Relaxed structures from a DFT study of Fe on Si's site in Si (Fd-3m)

They can include metastable forms and reference structures, such as a clean host or a free molecule. Learned potentials proposed many of the starting structures, and made any amorphous part.

A periodic cell (FeSi127, atomic moments summing to 3.3 μB), relaxed in r2SCAN:
128
Lattice="10.8887 -10.8887 0 10.8887 0 10.8887 0 -10.8887 10.8887" pbc="T T T"
Si 7.504 -6.144 2.043
Si 4.745 -3.384 2.043
Si 10.226 -8.868 2.104
Si 2.027 -0.655 2.105
Si 11.557 -12.932 3.415
Si 8.84 -10.221 3.418
Si 6.127 -7.489 3.401
Si 3.399 -4.761 3.401
Si 10.204 -11.573 4.783
Si 7.481 -8.847 4.771
Si 12.937 -8.841 4.786
Si 4.763 -6.125 4.761
Si 10.209 -6.12 4.769
Si 2.042 -3.406 4.769
Si 7.486 -3.403 4.76
Si 4.771 -0.679 4.77
Si 11.568 -15.651 6.125
Si 8.843 -12.934 6.138
Si 14.295 -12.932 6.124
Si 6.126 -10.209 6.125
Si 11.569 -10.208 6.134
Si 3.401 -7.488 6.121
Si 8.845 -7.483 6.124
Si 6.125 -4.764 6.119
Si 10.209 -14.296 7.491
Si 7.482 -11.568 7.491
Si 12.934 -11.571 7.487
Si 4.766 -8.848 7.477
Si 10.206 -8.843 7.487
Si 15.659 -8.845 7.492
Si 2.041 -6.124 7.479
Si 7.483 -6.122 7.488
Si 12.932 -6.118 7.492
Si 4.766 -3.406 7.488
Si 10.208 -3.404 7.478
Si 7.483 -0.68 7.476
Si 11.581 -18.379 8.837
Si 14.292 -15.658 8.845
Si 11.571 -12.931 8.849
Si 17.018 -12.931 8.845
Si 3.402 -10.195 8.834
Si 8.847 -10.207 8.849
Si 14.293 -10.208 8.848
Si 6.12 -7.485 8.845
Si 11.569 -7.483 8.848
Si 8.847 -4.759 8.845
Si 8.849 -15.658 8.853
Si 6.121 -12.928 8.853
Si 10.224 -17.021 10.202
Si 7.486 -14.291 10.209
Si 12.934 -14.293 10.205
Si 4.759 -11.553 10.202
Si 10.208 -11.569 10.207
Si 15.654 -11.571 10.205
Si 18.381 -8.862 10.202
Si 2.052 -8.842 10.2
Si 7.485 -8.843 10.205
Si 12.932 -8.845 10.207
Si 4.769 -6.12 10.212
Si 10.206 -6.122 10.206
Si 15.654 -6.123 10.209
Si 7.48 -3.408 10.211
Si 12.915 -3.394 10.204
Si 10.195 -0.688 10.196
Fe 11.567 -21.1 11.549
Si 19.731 -12.933 11.55
Si 8.888 -18.416 11.553
Si 14.295 -18.372 11.55
Si 6.125 -15.652 11.567
Si 11.574 -15.654 11.569
Si 17.013 -15.652 11.562
Si 3.363 -12.887 11.553
Si 8.847 -12.931 11.57
Si 14.294 -12.932 11.569
Si 6.124 -10.204 11.569
Si 11.57 -10.207 11.568
Si 17.015 -10.212 11.569
Si 8.845 -7.483 11.569
Si 14.292 -7.484 11.57
Si 11.565 -4.761 11.57
Si 12.938 -17.017 12.922
Si 10.21 -14.293 12.925
Si 15.656 -14.294 12.928
Si 7.485 -11.567 12.925
Si 12.931 -11.57 12.928
Si 18.379 -11.575 12.923
Si 4.762 -8.839 12.923
Si 10.208 -8.845 12.928
Si 15.655 -8.847 12.926
Si 7.484 -6.12 12.928
Si 12.929 -6.121 12.925
Si 10.203 -3.395 12.922
Si 14.301 -21.08 14.307
Si 11.586 -18.371 14.303
Si 17.014 -18.373 14.29
Si 8.851 -15.654 14.288
Si 14.292 -15.654 14.289
Si 19.737 -15.648 14.289
Si 6.124 -12.926 14.289
Si 11.569 -12.931 14.288
Si 17.015 -12.93 14.289
Si 8.846 -10.208 14.288
Si 14.293 -10.207 14.288
Si 11.57 -7.484 14.288
Si 12.93 -14.292 15.649
Si 10.21 -11.567 15.647
Si 15.655 -11.567 15.649
Si 7.486 -8.847 15.649
Si 12.929 -8.848 15.647
Si 10.21 -6.122 15.649
Si 15.654 -17.012 15.652
Si 18.376 -14.29 15.652
Si 17.013 -21.093 17.013
Si 14.299 -18.367 17.027
Si 19.736 -18.373 17.01
Si 11.573 -15.654 17.013
Si 17.015 -15.651 17.014
Si 8.848 -12.929 17.008
Si 14.293 -12.93 17.009
Si 11.569 -10.208 17.012
Si 18.377 -17.013 18.375
Si 15.653 -14.289 18.375
Si 12.931 -11.568 18.372
Si 10.209 -8.847 18.372
Si 19.736 -21.108 19.721
Si 17.02 -18.374 19.742
Si 14.291 -15.644 19.742
Si 11.559 -12.926 19.724

A periodic cell (FeSi127, charge -1, atomic moments summing to 1 μB), relaxed in r2SCAN:
128
Lattice="10.8887 -10.8887 0 10.8887 0 10.8887 0 -10.8887 10.8887" pbc="T T T"
Si 10.292 -8.951 1.948
Si 1.943 -0.589 1.947
Si 7.5 -6.138 2.032
Si 4.751 -3.388 2.032
Si 11.573 -12.903 3.367
Si 8.87 -10.204 3.37
Si 6.129 -7.485 3.4
Si 3.403 -4.759 3.4
Si 10.203 -11.573 4.748
Si 7.498 -8.855 4.744
Si 12.934 -8.844 4.748
Si 10.219 -6.138 4.741
Si 2.033 -3.389 4.742
Si 4.751 -0.67 4.742
Si 4.764 -6.124 4.761
Si 7.488 -3.4 4.761
Si 11.577 -15.647 6.121
Si 8.85 -12.927 6.123
Si 14.29 -12.927 6.109
Si 6.13 -10.2 6.121
Si 11.569 -10.209 6.108
Si 3.404 -7.484 6.129
Si 8.85 -7.488 6.11
Si 6.126 -4.762 6.121
Si 10.21 -14.292 7.482
Si 7.486 -11.567 7.481
Si 12.929 -11.567 7.473
Si 4.765 -8.848 7.489
Si 10.211 -8.848 7.473
Si 15.653 -8.847 7.481
Si 2.04 -6.125 7.491
Si 7.491 -6.127 7.477
Si 12.931 -6.124 7.482
Si 4.761 -3.398 7.477
Si 10.213 -3.395 7.496
Si 7.492 -0.676 7.494
Si 14.294 -15.648 8.847
Si 6.126 -12.926 8.85
Si 11.572 -12.927 8.843
Si 17.012 -12.931 8.847
Si 8.85 -10.206 8.843
Si 14.289 -10.21 8.843
Si 6.129 -7.483 8.847
Si 11.568 -7.488 8.843
Si 8.846 -4.765 8.847
Si 11.599 -18.386 8.882
Si 8.852 -15.653 8.85
Si 3.396 -10.178 8.878
Si 10.214 -17.018 10.205
Si 7.49 -14.288 10.207
Si 12.929 -14.29 10.208
Si 4.761 -11.563 10.204
Si 10.209 -11.568 10.206
Si 15.653 -11.567 10.207
Si 7.488 -8.848 10.208
Si 12.931 -8.847 10.206
Si 18.376 -8.849 10.205
Si 4.784 -6.105 10.206
Si 10.211 -6.124 10.207
Si 15.65 -6.126 10.207
Si 7.469 -3.419 10.206
Si 12.928 -3.399 10.206
Si 2.063 -8.833 10.302
Si 10.197 -0.684 10.33
Fe 11.575 -21.089 11.466
Si 8.879 -18.407 11.563
Si 14.33 -18.337 11.56
Si 6.126 -15.651 11.565
Si 11.574 -15.658 11.572
Si 17.015 -15.651 11.564
Si 19.697 -12.967 11.568
Si 3.372 -12.897 11.563
Si 8.85 -12.928 11.575
Si 14.291 -12.929 11.571
Si 6.12 -10.203 11.572
Si 11.57 -10.207 11.571
Si 17.018 -10.212 11.573
Si 8.849 -7.485 11.571
Si 14.29 -7.487 11.574
Si 11.565 -4.758 11.572
Si 12.942 -17.016 12.93
Si 10.214 -14.293 12.929
Si 15.654 -14.293 12.93
Si 7.485 -11.564 12.929
Si 12.93 -11.568 12.934
Si 18.373 -11.58 12.934
Si 4.763 -8.835 12.93
Si 10.209 -8.847 12.934
Si 15.655 -8.85 12.929
Si 7.485 -6.123 12.93
Si 12.927 -6.121 12.929
Si 10.198 -3.403 12.933
Si 11.566 -18.409 14.249
Si 14.261 -21.1 14.251
Si 17.02 -18.376 14.297
Si 8.848 -15.656 14.288
Si 19.738 -15.659 14.298
Si 14.289 -15.648 14.297
Si 6.122 -12.929 14.289
Si 11.568 -12.929 14.298
Si 17.006 -12.928 14.299
Si 8.849 -10.209 14.298
Si 14.291 -10.206 14.298
Si 11.571 -7.486 14.298
Si 15.653 -17.013 15.653
Si 12.932 -14.285 15.662
Si 18.374 -14.291 15.653
Si 10.214 -11.563 15.662
Si 15.648 -11.568 15.664
Si 7.492 -8.845 15.662
Si 12.927 -8.85 15.661
Si 10.209 -6.129 15.664
Si 17.011 -21.101 17.011
Si 14.288 -18.377 17.011
Si 19.749 -18.386 17.038
Si 11.565 -15.655 17.011
Si 17.013 -15.652 17.019
Si 8.848 -12.929 17.019
Si 14.279 -12.917 17.038
Si 11.57 -10.207 17.038
Si 18.377 -17.015 18.379
Si 15.651 -14.288 18.379
Si 12.925 -11.557 18.415
Si 10.219 -8.854 18.415
Si 17.012 -18.378 19.738
Si 14.288 -15.652 19.739
Si 19.753 -21.119 19.777
Si 11.547 -12.908 19.78

A periodic cell (FeSi127, charge -2, atomic moments summing to 1.8 μB), relaxed in r2SCAN:
128
Lattice="10.8887 -10.8887 0 10.8887 0 10.8887 0 -10.8887 10.8887" pbc="T T T"
Si 10.292 -8.947 1.946
Si 7.505 -6.145 2.02
Si 4.761 -3.396 2.028
Si 1.996 -0.619 2.039
Si 11.603 -12.92 3.4
Si 8.879 -10.198 3.37
Si 6.137 -7.489 3.395
Si 3.408 -4.759 3.401
Si 10.21 -11.576 4.747
Si 7.502 -8.862 4.746
Si 12.938 -8.849 4.747
Si 10.226 -6.144 4.744
Si 4.768 -6.131 4.756
Si 2.035 -3.406 4.764
Si 7.495 -3.408 4.757
Si 4.772 -0.673 4.767
Si 11.58 -15.652 6.125
Si 8.85 -12.924 6.122
Si 14.295 -12.933 6.118
Si 6.129 -10.198 6.12
Si 11.57 -10.209 6.107
Si 3.405 -7.487 6.124
Si 8.852 -7.489 6.11
Si 6.128 -4.766 6.119
Si 10.207 -14.295 7.483
Si 7.481 -11.569 7.486
Si 12.929 -11.568 7.477
Si 4.76 -8.855 7.489
Si 10.213 -8.85 7.477
Si 15.654 -8.845 7.482
Si 2.034 -6.127 7.482
Si 7.493 -6.129 7.479
Si 12.931 -6.116 7.486
Si 4.764 -3.404 7.486
Si 10.219 -3.393 7.492
Si 7.485 -0.674 7.479
Si 14.292 -15.659 8.843
Si 11.573 -12.932 8.843
Si 17.018 -12.931 8.842
Si 8.846 -10.204 8.844
Si 14.292 -10.21 8.844
Si 6.125 -7.485 8.841
Si 11.566 -7.482 8.845
Si 8.848 -4.759 8.842
Si 11.595 -18.382 8.851
Si 8.85 -15.655 8.853
Si 6.113 -12.917 8.858
Si 3.376 -10.176 8.871
Si 10.209 -17.032 10.201
Si 7.48 -14.291 10.208
Si 12.93 -14.299 10.209
Si 4.735 -11.562 10.215
Si 10.207 -11.571 10.206
Si 15.658 -11.568 10.209
Si 7.482 -8.847 10.211
Si 12.932 -8.844 10.207
Si 18.384 -8.846 10.199
Si 4.762 -6.131 10.212
Si 10.211 -6.115 10.211
Si 15.65 -6.114 10.208
Si 7.49 -3.4 10.212
Si 12.923 -3.365 10.217
Si 1.971 -8.874 10.255
Si 10.219 -0.594 10.257
Fe 11.607 -21.136 11.544
Si 14.275 -18.392 11.536
Si 19.746 -12.909 11.536
Si 8.882 -18.414 11.579
Si 6.13 -15.657 11.58
Si 11.573 -15.673 11.565
Si 17.012 -15.652 11.553
Si 3.377 -12.899 11.608
Si 8.846 -12.932 11.572
Si 14.296 -12.935 11.568
Si 6.107 -10.202 11.569
Si 11.568 -10.207 11.569
Si 17.029 -10.211 11.566
Si 8.843 -7.478 11.569
Si 14.292 -7.481 11.572
Si 11.564 -4.74 11.57
Si 12.938 -17.036 12.927
Si 10.215 -14.302 12.923
Si 15.658 -14.299 12.932
Si 7.479 -11.564 12.925
Si 12.933 -11.572 12.93
Si 18.39 -11.576 12.93
Si 15.66 -8.851 12.923
Si 4.739 -8.846 12.931
Si 10.206 -8.843 12.931
Si 7.48 -6.115 12.932
Si 12.926 -6.112 12.925
Si 10.209 -3.368 12.93
Si 14.292 -21.126 14.294
Si 11.557 -18.417 14.252
Si 17.006 -18.379 14.282
Si 8.852 -15.667 14.283
Si 14.284 -15.657 14.286
Si 19.743 -15.639 14.281
Si 6.125 -12.933 14.29
Si 11.568 -12.934 14.291
Si 17.013 -12.924 14.287
Si 8.843 -10.208 14.291
Si 14.295 -10.205 14.291
Si 11.57 -7.478 14.291
Si 15.651 -17.013 15.652
Si 12.932 -14.293 15.658
Si 18.374 -14.289 15.651
Si 10.213 -11.563 15.654
Si 15.653 -11.57 15.659
Si 7.481 -8.843 15.654
Si 12.925 -8.849 15.654
Si 10.205 -6.116 15.655
Si 17.015 -21.105 17.013
Si 14.284 -18.375 17.011
Si 19.74 -18.377 17.017
Si 11.558 -15.654 17.009
Si 17.01 -15.648 17.016
Si 8.849 -12.93 17.012
Si 14.279 -12.919 17.026
Si 11.567 -10.204 17.028
Si 18.374 -17.012 18.376
Si 15.647 -14.284 18.38
Si 12.925 -11.561 18.4
Si 10.205 -8.844 18.391
Si 19.733 -21.118 19.734
Si 17.011 -18.374 19.74
Si 14.277 -15.633 19.748
Si 11.535 -12.89 19.767

A periodic cell (FeSi127, atomic moments summing to 3.3 μB), relaxed in r2SCAN:
128
Lattice="10.8887 -10.8887 0 10.8887 0 10.8887 0 -10.8887 10.8887" pbc="T T T"
Si 10.196 -8.833 2.028
Si 7.484 -6.122 2.039
Si 4.771 -3.409 2.044
Si 2.057 -0.695 2.065
Si 11.582 -12.939 3.413
Si 8.858 -10.214 3.393
Si 6.13 -7.49 3.4
Si 3.405 -4.766 3.405
Si 10.216 -11.57 4.761
Si 12.933 -8.853 4.761
Si 7.492 -8.848 4.762
Si 4.767 -6.128 4.764
Si 10.21 -6.13 4.763
Si 2.044 -3.409 4.773
Si 7.49 -3.405 4.763
Si 4.771 -0.681 4.772
Si 11.567 -15.652 6.125
Si 8.848 -12.926 6.123
Si 14.294 -12.932 6.129
Si 6.126 -10.212 6.123
Si 11.571 -10.209 6.127
Si 3.402 -7.488 6.125
Si 8.852 -7.49 6.126
Si 6.128 -4.766 6.125
Si 10.208 -14.288 7.485
Si 7.486 -11.568 7.488
Si 12.932 -11.569 7.489
Si 4.765 -8.846 7.486
Si 10.211 -8.849 7.489
Si 15.651 -8.846 7.485
Si 2.041 -6.118 7.478
Si 7.488 -6.126 7.485
Si 12.93 -6.123 7.488
Si 4.767 -3.405 7.488
Si 10.208 -3.403 7.486
Si 7.481 -0.678 7.479
Si 11.566 -18.366 8.836
Si 14.291 -15.655 8.848
Si 8.845 -15.648 8.845
Si 6.12 -12.925 8.849
Si 11.571 -12.931 8.848
Si 17.017 -12.929 8.848
Si 8.847 -10.207 8.849
Si 14.293 -10.208 8.848
Si 6.126 -7.488 8.848
Si 11.569 -7.484 8.849
Si 8.85 -4.764 8.848
Si 3.393 -10.208 8.854
Si 10.207 -17.009 10.203
Si 7.484 -14.287 10.207
Si 12.932 -14.292 10.209
Si 4.756 -11.567 10.215
Si 10.209 -11.569 10.208
Si 15.655 -11.569 10.209
Si 2.029 -8.823 10.19
Si 7.486 -8.847 10.211
Si 12.931 -8.847 10.208
Si 18.371 -8.845 10.203
Si 4.766 -6.125 10.206
Si 10.21 -6.123 10.211
Si 15.649 -6.121 10.207
Si 7.488 -3.403 10.206
Si 12.929 -3.393 10.215
Si 10.186 -0.666 10.189
Fe 11.592 -21.118 11.575
Si 8.844 -18.37 11.562
Si 14.286 -18.38 11.569
Si 6.127 -15.654 11.567
Si 11.57 -15.654 11.568
Si 17.014 -15.651 11.57
Si 3.409 -12.935 11.583
Si 8.847 -12.929 11.569
Si 14.294 -12.932 11.569
Si 19.742 -12.923 11.569
Si 6.122 -10.207 11.57
Si 11.57 -10.207 11.569
Si 17.016 -10.207 11.568
Si 8.846 -7.483 11.569
Si 14.291 -7.485 11.569
Si 11.569 -4.76 11.571
Si 12.932 -17.013 12.928
Si 10.21 -14.291 12.929
Si 15.655 -14.292 12.931
Si 7.486 -11.568 12.93
Si 12.932 -11.57 12.929
Si 18.376 -11.569 12.928
Si 4.757 -8.851 12.931
Si 10.207 -8.845 12.929
Si 15.653 -8.848 12.929
Si 7.485 -6.122 12.93
Si 12.93 -6.124 12.93
Si 10.213 -3.395 12.931
Si 14.301 -21.109 14.301
Si 11.577 -18.384 14.283
Si 17.009 -18.374 14.288
Si 8.852 -15.656 14.289
Si 14.292 -15.652 14.291
Si 19.736 -15.647 14.288
Si 6.128 -12.931 14.293
Si 11.57 -12.93 14.291
Si 17.015 -12.929 14.291
Si 8.846 -10.206 14.291
Si 14.292 -10.208 14.29
Si 11.568 -7.484 14.29
Si 10.208 -11.568 15.65
Si 7.483 -8.844 15.649
Si 12.93 -8.847 15.65
Si 10.207 -6.121 15.649
Si 15.651 -17.013 15.653
Si 12.932 -14.29 15.652
Si 18.375 -14.289 15.653
Si 15.653 -11.569 15.652
Si 17.015 -21.094 17.014
Si 14.289 -18.374 17.012
Si 19.733 -18.371 17.009
Si 11.574 -15.652 17.012
Si 17.011 -15.649 17.014
Si 8.85 -12.929 17.014
Si 14.29 -12.927 17.014
Si 11.568 -10.206 17.01
Si 18.373 -17.011 18.374
Si 15.65 -14.287 18.376
Si 12.927 -11.565 18.374
Si 10.206 -8.843 18.367
Si 19.728 -21.092 19.724
Si 17.01 -18.371 19.734
Si 14.287 -15.645 19.738
Si 11.57 -12.92 19.742

A periodic cell (FeSi127, charge -1, atomic moments summing to 1.1 μB), relaxed in r2SCAN:
128
Lattice="10.8887 -10.8887 0 10.8887 0 10.8887 0 -10.8887 10.8887" pbc="T T T"
Si 1.954 -0.591 1.949
Si 10.276 -8.915 2.002
Si 7.495 -6.132 2.03
Si 4.751 -3.388 2.026
Si 11.57 -12.899 3.366
Si 8.86 -10.204 3.385
Si 6.13 -7.483 3.398
Si 3.403 -4.754 3.396
Si 2.031 -3.386 4.742
Si 4.75 -0.668 4.743
Si 10.204 -11.572 4.754
Si 7.492 -8.852 4.753
Si 12.933 -8.843 4.753
Si 4.763 -6.122 4.759
Si 10.216 -6.128 4.754
Si 7.486 -3.398 4.758
Si 11.576 -15.646 6.119
Si 8.85 -12.93 6.124
Si 14.29 -12.926 6.108
Si 6.13 -10.203 6.121
Si 11.569 -10.208 6.109
Si 3.406 -7.484 6.128
Si 8.85 -7.485 6.112
Si 6.127 -4.762 6.118
Si 10.209 -14.295 7.486
Si 7.486 -11.569 7.485
Si 12.929 -11.567 7.476
Si 4.768 -8.849 7.487
Si 10.21 -8.848 7.476
Si 15.655 -8.848 7.485
Si 2.039 -6.126 7.491
Si 7.491 -6.126 7.479
Si 12.93 -6.123 7.484
Si 4.762 -3.397 7.476
Si 10.212 -3.404 7.486
Si 7.49 -0.675 7.491
Si 14.294 -15.648 8.842
Si 11.572 -12.928 8.842
Si 17.012 -12.93 8.842
Si 8.85 -10.205 8.842
Si 14.29 -10.21 8.843
Si 6.13 -7.483 8.842
Si 11.568 -7.486 8.842
Si 8.848 -4.764 8.842
Si 11.593 -18.393 8.873
Si 8.855 -15.659 8.854
Si 6.127 -12.928 8.852
Si 3.399 -10.192 8.861
Si 10.214 -17.027 10.213
Si 7.489 -14.293 10.21
Si 12.93 -14.291 10.208
Si 4.76 -11.567 10.207
Si 10.209 -11.569 10.207
Si 15.653 -11.568 10.208
Si 18.387 -8.852 10.212
Si 7.488 -8.847 10.208
Si 12.931 -8.846 10.207
Si 4.772 -6.118 10.206
Si 10.21 -6.123 10.208
Si 15.654 -6.126 10.21
Si 7.483 -3.406 10.206
Si 12.928 -3.396 10.207
Si 2.038 -8.882 10.276
Si 10.248 -0.673 10.276
Fe 11.546 -21.07 11.522
Si 8.872 -18.4 11.582
Si 14.3 -18.367 11.56
Si 6.124 -15.65 11.572
Si 11.574 -15.658 11.569
Si 17.015 -15.65 11.57
Si 3.375 -12.901 11.57
Si 8.849 -12.929 11.573
Si 14.292 -12.93 11.569
Si 19.731 -12.934 11.561
Si 6.121 -10.203 11.568
Si 11.57 -10.207 11.57
Si 17.019 -10.211 11.57
Si 8.848 -7.484 11.569
Si 14.291 -7.485 11.573
Si 11.566 -4.757 11.569
Si 12.935 -17.02 12.933
Si 10.213 -14.294 12.931
Si 15.651 -14.292 12.935
Si 7.485 -11.564 12.93
Si 12.931 -11.569 12.934
Si 18.378 -11.575 12.934
Si 4.762 -8.839 12.933
Si 10.209 -8.846 12.934
Si 15.656 -8.85 12.931
Si 7.487 -6.125 12.935
Si 12.927 -6.121 12.931
Si 10.2 -3.4 12.933
Si 14.262 -21.098 14.255
Si 11.563 -18.387 14.275
Si 17.016 -18.376 14.296
Si 8.847 -15.656 14.287
Si 14.288 -15.653 14.293
Si 19.737 -15.654 14.296
Si 6.118 -12.928 14.284
Si 11.569 -12.93 14.296
Si 17.011 -12.928 14.294
Si 8.848 -10.208 14.296
Si 14.292 -10.206 14.296
Si 11.571 -7.484 14.296
Si 15.653 -17.013 15.656
Si 12.932 -14.29 15.66
Si 18.373 -14.292 15.656
Si 10.212 -11.566 15.661
Si 15.651 -11.57 15.661
Si 7.49 -8.845 15.662
Si 12.929 -8.848 15.661
Si 10.207 -6.127 15.662
Si 17.01 -21.102 17.008
Si 14.29 -18.377 17.012
Si 19.746 -18.383 17.031
Si 11.565 -15.654 17.01
Si 17.014 -15.653 17.019
Si 8.847 -12.93 17.016
Si 14.284 -12.923 17.027
Si 11.571 -10.207 17.029
Si 18.377 -17.016 18.382
Si 15.651 -14.289 18.38
Si 12.927 -11.564 18.399
Si 10.216 -8.853 18.403
Si 17.019 -18.381 19.742
Si 14.289 -15.651 19.74
Si 11.554 -12.924 19.748
Si 19.756 -21.118 19.762

A periodic cell (FeSi53, net moment 4 μB), relaxed in HSE06:
54
Lattice="8.1665 -8.1665 0 8.1665 0 8.1665 0 -8.1665 8.1665" pbc="T T T"
Si 4.763 -3.403 2.039
Si 7.471 -6.112 2.134
Si 2.059 -0.69 2.134
Si 8.827 -10.224 3.42
Si 6.104 -7.505 3.422
Si 3.398 -4.768 3.396
Si 7.482 -8.85 4.776
Si 4.757 -6.121 4.763
Si 10.216 -6.117 4.779
Si 2.044 -3.409 4.763
Si 7.483 -3.396 4.762
Si 4.771 -0.684 4.762
Si 8.86 -12.938 6.116
Si 6.118 -10.215 6.13
Si 11.572 -10.212 6.123
Si 3.396 -7.471 6.115
Si 8.848 -7.485 6.13
Si 6.121 -4.76 6.123
Si 7.504 -11.57 7.469
Si 4.764 -8.828 7.468
Si 10.212 -8.849 7.479
Si 2.036 -6.134 7.476
Si 7.484 -6.12 7.479
Si 12.933 -6.139 7.471
Si 4.763 -3.403 7.484
Si 10.194 -3.398 7.472
Si 7.483 -0.677 7.466
Si 6.151 -12.953 8.813
Si 11.564 -12.937 8.804
Si 3.381 -10.18 8.813
Si 8.854 -10.212 8.848
Si 14.295 -10.203 8.805
Si 6.121 -7.479 8.848
Si 11.573 -7.491 8.848
Si 8.841 -4.758 8.848
Fe 8.84 -15.66 8.88
Si 10.227 -11.577 10.187
Si 12.942 -8.859 10.187
Si 7.49 -8.843 10.193
Si 4.757 -6.107 10.188
Si 10.206 -6.126 10.193
Si 7.473 -3.389 10.187
Si 11.591 -15.628 11.587
Si 8.873 -12.912 11.584
Si 14.296 -12.929 11.559
Si 6.13 -10.204 11.56
Si 11.569 -10.204 11.559
Si 8.848 -7.485 11.564
Si 12.932 -11.567 12.913
Si 10.211 -8.843 12.921
Si 7.489 -6.122 12.921
Si 14.296 -15.66 14.276
Si 11.58 -12.919 14.298
Si 8.841 -10.201 14.278

A periodic cell (FeSi53, charge -1, net moment 3 μB), relaxed in HSE06:
54
Lattice="8.1665 -8.1665 0 8.1665 0 8.1665 0 -8.1665 8.1665" pbc="T T T"
Si 7.521 -6.18 1.982
Si 4.767 -3.399 2.022
Si 1.992 -0.639 1.981
Si 8.851 -10.191 3.373
Si 6.135 -7.481 3.374
Si 3.412 -4.755 3.406
Si 7.487 -8.844 4.74
Si 4.775 -6.137 4.746
Si 10.209 -6.125 4.74
Si 2.028 -3.393 4.746
Si 7.501 -3.406 4.752
Si 4.758 -0.666 4.751
Si 6.132 -10.203 6.118
Si 11.574 -10.213 6.113
Si 8.848 -7.485 6.117
Si 3.409 -7.442 6.148
Si 6.12 -4.758 6.114
Si 8.89 -12.929 6.152
Si 7.497 -11.564 7.473
Si 4.772 -8.836 7.471
Si 10.212 -8.85 7.472
Si 2.083 -6.093 7.544
Si 7.483 -6.121 7.471
Si 12.924 -6.131 7.473
Si 4.764 -3.402 7.482
Si 10.201 -3.406 7.474
Si 7.451 -0.706 7.577
Fe 8.85 -15.647 8.774
Si 6.138 -12.944 8.826
Si 11.596 -12.904 8.836
Si 3.391 -10.192 8.825
Si 14.26 -10.238 8.848
Si 8.853 -10.206 8.853
Si 6.129 -7.48 8.853
Si 11.563 -7.487 8.852
Si 8.844 -4.768 8.852
Si 10.222 -11.565 10.205
Si 12.92 -8.858 10.207
Si 7.488 -8.845 10.21
Si 4.769 -6.11 10.205
Si 10.208 -6.124 10.215
Si 7.476 -3.41 10.207
Si 11.553 -15.657 11.537
Si 8.843 -12.95 11.535
Si 14.31 -12.949 11.595
Si 6.121 -10.211 11.574
Si 11.549 -10.191 11.595
Si 8.846 -7.486 11.59
Si 12.93 -11.57 12.923
Si 10.201 -8.829 12.973
Si 7.502 -6.133 12.974
Si 14.298 -15.684 14.323
Si 11.562 -12.936 14.285
Si 8.817 -10.196 14.326

A periodic cell (FeSi53, charge -2, net moment 4 μB), relaxed in HSE06:
54
Lattice="8.1665 -8.1665 0 8.1665 0 8.1665 0 -8.1665 8.1665" pbc="T T T"
Si 4.764 -3.403 2
Si 7.589 -6.234 2.057
Si 1.942 -0.568 2.059
Si 8.858 -10.184 3.407
Si 6.142 -7.477 3.41
Si 3.413 -4.753 3.404
Si 2.025 -3.4 4.75
Si 7.501 -3.406 4.749
Si 4.76 -0.667 4.749
Si 7.476 -8.856 4.778
Si 4.767 -6.14 4.75
Si 10.223 -6.11 4.781
Si 8.886 -12.939 6.122
Si 6.117 -10.218 6.15
Si 11.58 -10.222 6.118
Si 8.848 -7.484 6.135
Si 3.397 -7.449 6.12
Si 6.111 -4.752 6.119
Si 7.497 -11.596 7.481
Si 10.218 -8.855 7.481
Si 4.741 -8.837 7.478
Si 2.024 -6.151 7.486
Si 7.478 -6.115 7.481
Si 12.956 -6.134 7.477
Si 4.765 -3.402 7.51
Si 10.198 -3.372 7.48
Si 7.505 -0.65 7.484
Fe 8.847 -15.654 8.815
Si 11.552 -12.95 8.794
Si 14.311 -10.185 8.794
Si 8.844 -4.75 8.85
Si 6.183 -12.992 8.873
Si 8.852 -10.221 8.851
Si 3.345 -10.146 8.874
Si 6.113 -7.481 8.851
Si 11.581 -7.487 8.85
Si 10.216 -11.598 10.197
Si 7.481 -8.852 10.199
Si 12.958 -8.851 10.197
Si 4.739 -6.115 10.198
Si 10.213 -6.118 10.201
Si 7.483 -3.37 10.196
Si 11.554 -15.657 11.578
Si 8.841 -12.952 11.575
Si 14.301 -12.932 11.555
Si 6.114 -10.219 11.568
Si 11.564 -10.202 11.555
Si 8.847 -7.486 11.566
Si 12.932 -11.567 12.915
Si 10.209 -8.845 12.932
Si 7.488 -6.123 12.932
Si 14.296 -15.688 14.282
Si 11.58 -12.915 14.318
Si 8.808 -10.199 14.285

A periodic cell (FeSi53, charge -4, net moment 4 μB), relaxed in HSE06:
54
Lattice="8.1665 -8.1665 0 8.1665 0 8.1665 0 -8.1665 8.1665" pbc="T T T"
Si 7.668 -6.33 1.865
Si 1.837 -0.498 1.864
Si 4.757 -3.409 1.999
Si 8.859 -10.16 3.352
Si 6.171 -7.471 3.351
Si 3.401 -4.763 3.407
Si 7.478 -8.854 4.732
Si 4.78 -6.139 4.718
Si 10.203 -6.131 4.733
Si 2.024 -3.386 4.722
Si 7.493 -3.422 4.726
Si 4.743 -0.677 4.722
Si 6.125 -10.207 6.132
Si 11.564 -10.214 6.119
Si 8.84 -7.493 6.128
Si 3.394 -7.427 6.149
Si 6.118 -4.769 6.119
Si 8.906 -12.947 6.153
Si 7.494 -11.583 7.467
Si 10.206 -8.861 7.46
Si 4.75 -8.841 7.467
Si 7.472 -6.126 7.459
Si 12.929 -6.143 7.466
Si 4.755 -3.411 7.451
Si 10.188 -3.402 7.467
Si 2.115 -6.064 7.6
Si 7.42 -0.733 7.651
Fe 8.852 -15.646 8.559
Si 6.175 -12.996 8.855
Si 11.632 -12.87 8.874
Si 14.212 -10.285 8.873
Si 3.337 -10.158 8.856
Si 8.852 -10.218 8.861
Si 6.115 -7.482 8.86
Si 11.563 -7.507 8.858
Si 8.825 -4.769 8.859
Si 10.212 -11.575 10.213
Si 7.478 -8.857 10.189
Si 12.919 -8.87 10.214
Si 4.758 -6.121 10.212
Si 10.201 -6.129 10.189
Si 7.464 -3.413 10.214
Si 11.506 -15.681 11.52
Si 8.821 -12.996 11.522
Si 14.306 -12.965 11.612
Si 6.112 -10.222 11.575
Si 11.534 -10.193 11.612
Si 8.839 -7.494 11.576
Si 12.923 -11.576 12.922
Si 10.183 -8.836 12.968
Si 7.495 -6.151 12.968
Si 14.298 -15.725 14.332
Si 11.553 -12.945 14.299
Si 8.775 -10.192 14.338
